Crystal record: CoPt5Ge5 (P21/m)

The starting structure is that of Pt6Si5 (P21/m), with the Pt on one of its sites replaced by Co, and Si replaced by Ge.

Method
VASP relaxed the atoms and the lattice in PBE, with PBE PAW potentials (Co, Ge_d, Pt), a 520 eV cutoff, Gaussian smearing of 0.1 eV and 4×7×2 k-points along the computed cell's own vectors. The spins are collinear and spin–orbit coupling is left out, so no moment has an orbital part. An atom's moment is the part within a sphere round it, so the atoms' moments needn't add up to the cell's.

Computing times, on virtual CPUs of a shared Intel Xeon server
Method | k-points | Work | Runs | Total CPU time
PBE (VASP) | 4×7×2 | 1 cell of 22 atoms, relaxed | 4 | 8.8 h
A total includes any relaxation, mostly from another method's geometry, and further runs for band edges, spin states, other properties or references, whose cells and meshes can differ.

The PBE formation energy is against the pure elements, each relaxed by the same method, and has no fitted corrections. In a test on known compounds, such values lay typically 0.05 eV per atom from measured enthalpies, and over 0.18 in one case of ten. It doesn't show whether the crystal is stable against other compounds.

Structure
The crystal is monoclinic, P21/m (No. 11), with a = 6.297 Å, b = 3.631 Å, c = 15.827 Å, β = 94.3°. These and the sites are of the conventional cell, and the computed one has 22 atoms.

Element | Site | Position | Spin moment in PBE (μB)
Co | 2e | 0.0079, 1/4, 0.2814 | 0.00
Ge | 2e | 0.2180, 1/4, 0.4227 | 0.00
Ge | 2e | 0.2743, 3/4, 0.2822 | 0.00
Ge | 2e | 0.2177, 1/4, 0.6654 | 0.00
Ge | 2e | 0.4302, 3/4, 0.0673 | 0.00
Ge | 2e | 0.9530, 1/4, 0.1235 | 0.00
Pt | 2e | 0.5214, 1/4, 0.5737 | 0.00
Pt | 2e | 0.1563, 3/4, 0.5542 | 0.00
Pt | 2e | 0.3485, 1/4, 0.1796 | 0.00
Pt | 2e | 0.2726, 1/4, 0.8191 | 0.00
Pt | 2e | 0.1937, 1/4, 0.9981 | 0.00

Results
Net spin moment of the 22-atom cell: PBE gives 0.00 μB
Formation energy: PBE gives −0.384 eV/atom
Volume: PBE gives 16.40 Å³ per atom

In PBE the state given has no atom with a moment of 0.1 μB or more, and no gap or one of under 0.1 eV. Its spins started with sizes of 2.5 μB on Co. The crystal was first relaxed from a start with parallel spins, and one other pattern of signs was then tried at that geometry. That ended with much the same moments as the first. An order that wasn't tried may lie lower. The relaxation kept the symmetry of the atoms and their starting spins. Any distortions of under 0.02 Å were then averaged out.